Relaxed structures: BiI3

Biaxial strain was applied to BiI3 in the (0001) plane. Positive strain is tensile. The atoms and the rest of the lattice relaxed, so that the only stress is the imposed one.

BiI3 (P-3), unstable to distortion according to a learned potential, relaxed in PBE+D3(BJ) (VASP):
{"group": "P-3", "cell": {"a": 7.509, "c": 22.242}, "sites": [["Bi", "2c", 0, 0, 0.345], ["Bi", "2d", "1/3", "2/3", 0.0001], ["Bi", "2d", "1/3", "2/3", 0.655], ["I", "6g", 0.0007, 0.6656, 0.0821], ["I", "6g", 0.0013, 0.3321, 0.7372], ["I", "6g", 0.0014, 0.336, 0.4264]]}

BiI3 (P-3), +1.2% biaxial strain in the (0001) plane, relaxed in PBE+D3(BJ) (VASP):
{"group": "P-3", "cell": {"a": 7.599, "c": 22.141}, "sites": [["Bi", "2c", 0, 0, 0.3456], ["Bi", "2d", "1/3", "2/3", 0.0001], ["Bi", "2d", "1/3", "2/3", 0.6545], ["I", "6g", 0.0009, 0.6622, 0.0818], ["I", "6g", 0.0014, 0.6664, 0.5735], ["I", "6g", 0.0052, 0.3318, 0.7364]]}

BiI3 (P-3), +2.4% biaxial strain in the (0001) plane, relaxed in PBE+D3(BJ) (VASP):
{"group": "P-3", "cell": {"a": 7.689, "c": 22.043}, "sites": [["Bi", "2c", 0, 0, 0.3464], ["Bi", "2d", "1/3", "2/3", 0.654], ["Bi", "2d", "1/3", "2/3", 0], ["I", "6g", 0.001, 0.6585, 0.0816], ["I", "6g", 0.0043, 0.669, 0.5734], ["I", "6g", 0.0093, 0.3315, 0.7357]]}

BiI3 (P-3), +3.6% biaxial strain in the (0001) plane, relaxed in PBE+D3(BJ) (VASP):
{"group": "P-3", "cell": {"a": 7.779, "c": 21.942}, "sites": [["Bi", "2c", 0, 0, 0.3472], ["Bi", "2d", "1/3", "2/3", 0.6532], ["Bi", "2d", "1/3", "2/3", 0], ["I", "6g", 0.0013, 0.6546, 0.0814], ["I", "6g", 0.0071, 0.6712, 0.5731], ["I", "6g", 0.0139, 0.331, 0.7348]]}

BiI3 (P-3), +3.6% biaxial strain in the (0001) plane, other dimensions held, relaxed in PBE+D3(BJ) (VASP):
{"group": "P-3", "cell": {"a": 7.779, "c": 22.242}, "sites": [["Bi", "2c", 0, 0, 0.3469], ["Bi", "2d", "1/3", "2/3", 0], ["Bi", "2d", "1/3", "2/3", 0.6533], ["I", "6g", 0.0009, 0.6535, 0.0806], ["I", "6g", 0.0088, 0.6733, 0.5738], ["I", "6g", 0.0146, 0.3314, 0.7342]]}
